Monoclinic Rb2TeS2F4 from first principles

Rb2TeS2F4 was built from Rb2TeO2F4 (C2/m) by replacing O by S.

How was it computed?
Our DFT code relaxed the cell in r2SCAN, with our DFT code's soft PAW datasets, plane waves to 500 eV, Gaussian smearing of 0.02 eV. That geometry also served for the hybrid HSE06 (our DFT code). A copy was also relaxed with PBEsol (our DFT code).

Computing times, on virtual CPUs of a shared AMD EPYC server
Method | k-points | One run
r2SCAN (our DFT code) | 5×5×5 | 50 s on 1 CPU
PBEsol (our DFT code) | 5×5×5 | 26 s on 1 CPU
MN15-L (VASP) | 5×5×5 | not given
r2SCAN+D4 (our DFT code) | 5×5×5 | 30 s on 1 CPU
HSE06 (our DFT code) | 3×3×3 | 39 s on 1 CPU
One run is the wall time to compute the 9-atom cell from scratch, at fixed geometry with those k-points, plus any analysis of its bands, orbitals and charges, which differs between methods.

Spin-orbit coupling is left out of the properties listed below, though the crystal holds Te. The formation energy's elemental references include the S8 molecule.

Where are the atoms?
The crystal is monoclinic (C2/m). Its primitive cell in JSON:
{"lattice_angstrom": [[6.1541, -3.1315, 0.2395], [6.1541, 3.1315, 0.2395], [-0.0036, 0.0, 5.3437]], "species": ["S", "S", "F", "F", "F", "F", "Rb", "Rb", "Te"], "fractional": [[0.1729, 0.1729, 0.1378], [0.8271, 0.8271, 0.8622], [0.8118, 0.2707, 0.7607], [0.1882, 0.7293, 0.2393], [0.7293, 0.1882, 0.2393], [0.2707, 0.8118, 0.7607], [0.3548, 0.3548, 0.6331], [0.6452, 0.6452, 0.3669], [0.0, 0.0, 0.0]]}

What is known of its stability?
At 0 K, r2SCAN finds no imaginary vibration at the zone centre.

What does the calculation predict?
Method | Band gap (eV) | Formation energy (eV/atom) | Volume per atom (Å³) | Mean static permittivity
r2SCAN | 1.87 | −1.813 | 22.88 | 6.1
HSE06 | 2.73 | n/a | n/a | n/a
PBEsol | 1.33 | −1.657 | 22.81 | 7.0

In r2SCAN the gap is indirect; the valence edge is mainly S p; the conduction edge is mainly S p and Te s. The machine-learned potential SevenNet-0 has no result, as it relaxes the crystal to another structure.